Relaxed structures: V8GaC4

One point defect at a time was put into V8GaC4: C vacancy (site 1 of 2); C vacancy (site 2 of 2); V vacancy (site 4 of 4). The perfect cell has 26 atoms. Its lattice was held, and the atoms relaxed.

V8GaC4 (P-1), relaxed in r2SCAN:
{"group": "P-1", "cell": {"a": 2.862, "b": 7.014, "c": 7.565, "alpha": 80.56, "beta": 79.1, "gamma": 78.23}, "sites": [["C", "2i", 0.1455, 0.1703, 0.5391], ["C", "2i", 0.3327, 0.5007, 0.8333], ["Ga", "1a", 0, 0, 0], ["V", "2i", 0.0401, 0.6698, 0.2505], ["V", "2i", 0.2957, 0.3326, 0.0769], ["V", "2i", 0.3309, 0.001, 0.3366], ["V", "2i", 0.3807, 0.6559, 0.5822]]}

V8GaC4 (P-1), relaxed in PBEsol:
{"group": "P-1", "cell": {"a": 2.851, "b": 6.983, "c": 7.499, "alpha": 94.82, "beta": 100.96, "gamma": 101.78}, "sites": [["C", "2i", 0.1662, 0.4988, 0.8333], ["C", "2i", 0.3155, 0.1701, 0.4608], ["Ga", "1a", 0, 0, 0], ["V", "2i", 0.0368, 0.6572, 0.4167], ["V", "2i", 0.2915, 0.3313, 0.2519], ["V", "2i", 0.3318, 0.0008, 0.6632], ["V", "2i", 0.3714, 0.667, 0.0761]]}

A neutral C vacancy (site 1 of 2) in V8GaC4 (P-1), 26-atom cell, relaxed in r2SCAN:
25
Lattice="0 -5.7236 0 6.8663 -1.4309 0.0125 0.9553 1.4309 7.367" pbc="T T T"
Ga 0.012 -2.87 0.002
V 2.37 -4.287 0.583
V 2.37 -1.434 0.589
C 3.609 -5.738 1.257
C 3.606 -2.844 1.262
V 4.85 -4.29 1.854
V 4.907 -1.427 1.877
V 0.321 -4.346 2.415
V 7.178 -2.801 2.449
V 2.736 -2.858 3.093
V 2.72 -0.002 3.095
C 6.13 -4.298 3.391
C 1.654 -4.3 3.963
C 1.646 -1.427 3.976
V 5.065 -5.756 4.296
V 5.078 -2.837 4.301
V 7.469 -4.304 4.847
V 7.489 -1.429 4.995
V 2.97 -4.295 5.518
V 2.98 -1.429 5.521
C 4.237 -2.864 6.142
C 4.232 0.002 6.141
V 5.456 -4.294 6.807
V 5.483 -1.427 6.804
Ga 0.975 -4.281 7.349

A neutral C vacancy (site 1 of 2) in V8GaC4 (P-1), 26-atom cell, relaxed in PBEsol:
25
Lattice="0 -5.7026 0 6.8361 -1.4257 0.0014 0.9394 1.4257 7.3023" pbc="T T T"
Ga 0.015 -2.858 0.001
V 2.362 -4.273 0.572
V 2.364 -1.427 0.569
C 3.589 -5.719 1.242
C 3.587 -2.833 1.246
V 4.818 -4.275 1.84
V 4.879 -1.424 1.872
V 0.31 -4.324 2.399
V 7.14 -2.801 2.416
V 2.705 -2.85 3.052
V 2.703 -0.002 3.056
C 6.103 -4.281 3.35
C 1.637 -4.288 3.927
C 1.63 -1.418 3.937
V 5.047 -5.726 4.262
V 5.06 -2.83 4.267
V 7.432 -4.286 4.801
V 7.436 -1.425 4.915
V 2.957 -4.278 5.452
V 2.961 -1.424 5.457
C 4.21 -2.852 6.085
C 4.208 0.001 6.082
V 5.423 -4.278 6.75
V 5.441 -1.421 6.745
Ga 0.959 -4.269 7.286

A neutral C vacancy (site 2 of 2) in V8GaC4 (P-1), 26-atom cell, relaxed in r2SCAN:
25
Lattice="0 -5.7236 0 6.8663 -1.4309 0.0125 0.9553 1.4309 7.367" pbc="T T T"
V 2.283 -4.246 0.579
V 2.298 -1.447 0.587
C 3.59 -2.858 1.26
V 4.804 -4.328 1.877
V 4.823 -1.407 1.873
V 0.327 -4.289 2.453
V 7.179 -2.878 2.461
V 2.809 0.003 3.021
V 2.751 -2.869 3.086
C 6.122 -4.294 3.395
C 6.135 -1.439 3.387
C 1.696 -1.419 3.946
C 1.702 -4.311 3.96
V 5.096 -5.729 4.331
V 5.061 -2.862 4.302
V 0.644 0 4.841
V 7.485 -4.303 4.91
V 3.007 -4.293 5.531
V 2.999 -1.424 5.512
C 4.238 -2.87 6.183
C 4.248 0.014 6.187
V 5.541 -4.288 6.818
V 5.438 -1.432 6.852
Ga 7.816 -2.84 7.36
Ga 0.96 1.418 7.353

A neutral C vacancy (site 2 of 2) in V8GaC4 (P-1), 26-atom cell, relaxed in PBEsol:
25
Lattice="0 -5.7026 0 6.8361 -1.4257 0.0014 0.9394 1.4257 7.3023" pbc="T T T"
V 2.28 -4.239 0.563
V 2.287 -1.449 0.569
C 3.564 -2.849 1.24
V 4.777 -4.302 1.865
V 4.789 -1.406 1.859
V 0.315 -4.275 2.43
V 7.137 -2.859 2.431
V 2.729 -2.856 3.046
V 2.784 0.002 2.982
C 6.098 -4.278 3.358
C 6.103 -1.429 3.352
C 1.688 -4.293 3.917
C 1.682 -1.412 3.905
V 5.076 -5.704 4.295
V 5.049 -2.852 4.273
V 7.455 -4.283 4.844
V 0.636 0.002 4.803
V 2.989 -4.279 5.465
V 2.98 -1.42 5.453
C 4.214 -2.861 6.121
C 4.221 0.013 6.125
V 5.489 -4.275 6.78
V 5.404 -1.427 6.786
Ga 7.766 -2.836 7.284
Ga 0.938 1.415 7.285

A neutral V vacancy (site 4 of 4) in V8GaC4 (P-1), 26-atom cell, relaxed in r2SCAN:
25
Lattice="0 -5.7236 0 6.8663 -1.4309 0.0125 0.9553 1.4309 7.367" pbc="T T T"
Ga 0.02 -5.722 0.015
V 2.372 -4.321 0.613
V 2.38 -1.391 0.584
C 3.559 -2.858 1.279
C 3.574 -5.721 1.355
V 4.837 -4.305 1.826
V 4.818 -1.419 1.847
V 0.355 -4.258 2.48
V 0.346 -1.468 2.503
V 2.734 -2.86 3.131
C 6.118 -4.287 3.4
C 6.166 -1.437 3.36
C 1.704 -4.312 3.926
C 1.703 -1.412 3.933
V 5.15 -5.733 4.339
V 5.053 -2.849 4.305
V 0.677 0.009 4.8
V 7.425 -4.31 4.945
V 2.952 -4.273 5.488
V 2.956 -1.459 5.483
C 4.19 -0.002 6.107
C 4.225 -2.863 6.164
V 5.482 -4.302 6.776
V 5.436 -1.424 6.831
Ga 0.965 -1.431 7.345

A neutral V vacancy (site 4 of 4) in V8GaC4 (P-1), 26-atom cell, relaxed in PBEsol:
25
Lattice="0 -5.7026 0 6.8361 -1.4257 0.0014 0.9394 1.4257 7.3023" pbc="T T T"
Ga 0.011 -5.702 0.007
V 2.358 -4.306 0.593
V 2.365 -1.392 0.57
C 3.539 -5.702 1.349
C 3.541 -2.849 1.257
V 4.802 -4.291 1.825
V 4.789 -1.414 1.836
V 0.343 -4.253 2.457
V 0.336 -1.449 2.475
V 2.715 -2.849 3.088
C 6.128 -1.429 3.334
C 6.099 -4.273 3.361
C 1.696 -4.305 3.877
C 1.699 -1.393 3.883
V 5.11 -5.712 4.292
V 5.04 -2.842 4.268
V 0.666 0.009 4.773
V 7.409 -4.285 4.876
V 2.939 -4.264 5.423
V 2.943 -1.445 5.424
C 4.198 -2.855 6.101
C 4.171 0 6.058
V 5.437 -4.286 6.727
V 5.4 -1.42 6.768
Ga 0.94 -1.427 7.281
